Relaxed structures: Co3Ni2Si10

Films of Co3Ni2Si10 were cut with (001) or (100) faces. Each has the bulk's composition, and bare surfaces. Indices refer to the conventional cell of the ordered crystal (C2/m). On the cubic axes of the simpler crystal in which Co and Ni aren't told apart, (001) is of the type {311} and (100) is of the type {211}. The in-plane lattice was held at the bulk's, and all atoms relaxed.

The (001) surface of Co3Ni2Si10 (C2/m), 8.0 Å film, relaxed in LDA (VASP):
15
Lattice="6.4898 0 0 -1.0825 3.5888 0 0 0 20.1649" pbc="T T F"
Si 2.25 0.679 6.544
Ni 4.404 1.329 6.943
Si 0.121 1.994 7.206
Si 4.366 3.275 8.091
Co 1.127 0.34 8.499
Si 3.254 0.982 8.885
Si 1.055 2.276 9.71
Co 3.237 2.934 10.082
Si 0.012 0.004 10.455
Si 4.303 1.298 11.28
Co -0.06 1.94 11.666
Si 2.108 2.593 12.074
Si 0.946 0.285 12.959
Ni 3.153 0.951 13.221
Si 5.306 1.601 13.621

The (100) surface of Co3Ni2Si10 (C2/m), 10.8 Å film, relaxed in LDA (VASP):
30
Lattice="3.7485 0 0 0 9.1941 0 0 0 22.751" pbc="T T F"
Si 1.874 2.362 6.576
Co 1.874 4.605 6.608
Si 1.874 6.848 6.616
Si 0 0.855 7.505
Si 0 5.37 7.548
Ni 0 7.743 7.559
Co 1.874 1.558 8.721
Si 1.874 3.811 8.672
Si 1.874 8.496 8.656
Si 0 6.924 9.714
Si 0 2.262 9.79
Ni 0 4.613 9.761
Si 1.874 5.391 10.839
Co 1.874 7.646 10.776
Si 1.874 0.758 10.858
Si 0 3.807 11.912
Si 0 8.44 11.893
Co 0 1.552 11.975
Si 1.874 2.274 13.037
Ni 1.874 4.584 12.99
Si 1.874 6.936 12.961
Co 0 7.639 14.03
Si 0 0.701 14.095
Si 0 5.386 14.079
Ni 1.874 1.454 15.192
Si 1.874 3.827 15.203
Si 1.874 8.342 15.246
Si 0 2.35 16.135
Co 0 4.593 16.143
Si 0 6.836 16.175
